Relaxed structures: Na2Ba2UO2S4

In Na2Ba2UO2S4, one Na atom in 8 was replaced by Li or Ca. All runs used one cell of 44 atoms, in which the atoms and the lattice relaxed.

Li substituting for Na in Na2Ba2UO2S4 (P-1), 1 in 8, relaxed in r2SCAN:
44
Lattice="4.6775 6.5832 6.2429 -5.7659 -6.0586 6.2215 7.0639 -6.2601 6.1546" pbc="T T T"
S -0.046 -1.184 2.386
S 2.698 1.384 3.851
Na 0.475 -2.432 4.893
S 3.529 -2.041 5.091
O 0.862 -0.344 5.959
U 2.657 0.203 6.237
O 2.422 -5.636 6.449
O -3.975 -5.544 6.488
O 4.454 0.748 6.503
S -0.312 -3.968 7.28
S 6.21 -4.006 7.298
S 1.772 2.462 7.366
Na 2.821 -3.535 7.506
Na -3.592 -3.433 7.539
Na 4.8 2.848 7.536
Ba 3.808 -7.31 8.203
Ba -2.601 -7.232 8.196
Ba 5.813 -0.99 8.185
Ba -0.61 -0.886 8.244
S 0.619 -7.327 8.571
S 2.618 -0.993 8.632
S 5.366 1.582 10.033
S 3.374 -4.65 10.052
Ba 6.577 -4.886 10.383
Ba 0.163 -4.717 10.415
Ba 8.576 1.528 10.391
Ba 2.16 1.581 10.453
Na 1.146 -8.562 11.088
Na 9.541 -2.297 11.086
Li 3.514 -2.188 11.154
S 4.168 -8.171 11.263
S 6.149 -1.87 11.272
S -0.332 -1.732 11.324
O 1.514 -6.434 12.117
O 3.539 -0.25 12.093
O 9.906 -0.184 12.137
U 3.316 -5.907 12.402
U 11.72 0.322 12.398
U 5.309 0.383 12.408
O 5.124 -5.41 12.688
S 2.504 -3.633 13.502
Na 5.535 -3.325 13.736
S 3.25 -7.107 14.78
S 6.01 -4.558 16.239

Li substituting for Na in Na2Ba2UO2S4 (P-1), 1 in 8, relaxed in PBEsol:
44
Lattice="4.664 6.5277 6.1882 -5.7135 -6.0259 6.1596 6.9639 -6.1671 6.1179" pbc="T T T"
S -0.04 -1.16 2.363
S 2.673 1.363 3.825
Na 0.427 -2.413 4.857
S 3.514 -2.005 5.03
O 0.839 -0.346 5.915
U 2.64 0.207 6.189
O 2.398 -5.569 6.395
O -3.919 -5.506 6.422
O 4.443 0.756 6.446
S -0.355 -3.945 7.234
S 6.099 -3.946 7.27
S 1.757 2.436 7.325
Na 2.843 -3.489 7.439
Na -3.519 -3.415 7.464
Na 4.818 2.835 7.468
Ba -2.58 -7.164 8.124
Ba 3.75 -7.212 8.146
Ba 5.763 -0.956 8.123
Ba -0.585 -0.884 8.171
S 0.6 -7.24 8.499
S 2.609 -0.969 8.563
S 3.325 -4.596 9.977
S 5.322 1.564 9.952
Ba 6.49 -4.822 10.305
Ba 0.151 -4.683 10.32
Ba 8.493 1.535 10.309
Ba 2.156 1.558 10.361
Na 1.075 -8.479 11.001
Na 9.408 -2.244 11.011
Li 3.46 -2.147 11.057
S 4.128 -8.072 11.154
S 6.11 -1.834 11.158
S -0.288 -1.723 11.197
O 1.466 -6.37 12.019
O 3.494 -0.261 11.986
O 9.786 -0.151 12.049
U 3.274 -5.838 12.301
U 5.268 0.387 12.302
U 11.605 0.358 12.306
O 5.088 -5.34 12.584
S 2.46 -3.594 13.408
Na 5.516 -3.274 13.62
S 3.212 -7.016 14.657
S 5.943 -4.514 16.107

Li substituting for Na in Na2Ba2UO2S4 (P-1), 1 in 8, relaxed in HSE06 (doubtful: this method may have relaxed the cell to another structure than the given one):
44
Lattice="4.7759 6.6728 6.2819 -5.7864 -6.1753 6.2209 7.0175 -6.2383 6.2263" pbc="T T T"
S -0.054 -1.171 2.397
S 2.742 1.407 3.851
Na 0.504 -2.448 4.917
S 3.492 -2.047 5.108
O 0.926 -0.267 5.989
U 0.6 -6.201 6.217
U 6.989 -6.232 6.227
U 2.689 0.235 6.25
O 2.385 -5.765 6.433
O -4.038 -5.696 6.463
O 4.452 0.742 6.51
S -0.115 -3.898 7.363
S 6.239 -3.941 7.375
S 1.862 2.532 7.378
Na -3.62 -3.49 7.548
Na 2.816 -3.516 7.555
Na 4.815 2.928 7.585
Ba 3.768 -7.366 8.312
Ba -2.633 -7.35 8.264
Ba 5.809 -0.96 8.319
Ba -0.553 -0.924 8.326
S 0.584 -7.349 8.62
S 2.642 -0.934 8.638
S 3.381 -4.737 10.103
S 5.431 1.639 10.092
Ba 6.58 -4.834 10.408
Ba 0.174 -4.744 10.415
Ba 2.216 1.613 10.43
Ba 8.637 1.649 10.412
Na 1.084 -8.636 11.145
Na 9.601 -2.238 11.173
S 4.052 -8.269 11.335
Li 3.588 -2.556 11.327
S 5.999 -1.883 11.35
S -0.333 -1.788 11.367
O 1.541 -6.416 12.231
O 3.604 0.032 12.281
O 9.987 -0.021 12.269
U 3.321 -5.97 12.477
O 5.099 -5.526 12.725
S 2.65 -3.61 13.528
Na 5.596 -3.303 13.832
S 3.238 -7.125 14.878
S 6.031 -4.567 16.337
